Relaxed structures: MgPb2ZnS4

Hydrostatic pressure was applied to MgPb2ZnS4. The atoms and the lattice relaxed at each pressure.

MgPb2ZnS4 (I-4), at 1 GPa, relaxed in PBEsol (VASP) (doubtful: the cells may differ in a second way, such as a distortion that only some of them made, so their differences needn't come from the stated change):
{"group": "I-4", "cell": {"a": 6.818, "c": 7.804}, "sites": [["Mg", "2a", 0, 0, 0], ["Pb", "2b", 0, 0, 0.5], ["Pb", "2d", 0, 0.5, 0.75], ["S", "8g", 0.1943, 0.7426, 0.1282], ["Zn", "2c", 0, 0.5, 0.25]]}

MgPb2ZnS4 (I-4), at 2 GPa, relaxed in PBEsol (VASP) (doubtful: the cells may differ in a second way, such as a distortion that only some of them made, so their differences needn't come from the stated change):
{"group": "I-4", "cell": {"a": 6.819, "c": 7.606}, "sites": [["Mg", "2a", 0, 0, 0], ["Pb", "2b", 0, 0, 0.5], ["Pb", "2d", 0, 0.5, 0.75], ["S", "8g", 0.1943, 0.7423, 0.1273], ["Zn", "2c", 0, 0.5, 0.25]]}

MgPb2ZnS4 (I-4), at 3 GPa, relaxed in PBEsol (VASP) (doubtful: the cells may differ in a second way, such as a distortion that only some of them made, so their differences needn't come from the stated change):
{"group": "I-4", "cell": {"a": 6.817, "c": 7.447}, "sites": [["Mg", "2a", 0, 0, 0], ["Pb", "2b", 0, 0, 0.5], ["Pb", "2d", 0, 0.5, 0.75], ["S", "8g", 0.1941, 0.7419, 0.1262], ["Zn", "2c", 0, 0.5, 0.25]]}

MgPb2ZnS4 (I-4), at 4 GPa, relaxed in PBEsol (VASP) (doubtful: the cells may differ in a second way, such as a distortion that only some of them made, so their differences needn't come from the stated change):
{"group": "I-4", "cell": {"a": 6.811, "c": 7.315}, "sites": [["Mg", "2a", 0, 0, 0], ["Pb", "2b", 0, 0, 0.5], ["Pb", "2d", 0, 0.5, 0.75], ["S", "8g", 0.1942, 0.7421, 0.1261], ["Zn", "2c", 0, 0.5, 0.25]]}
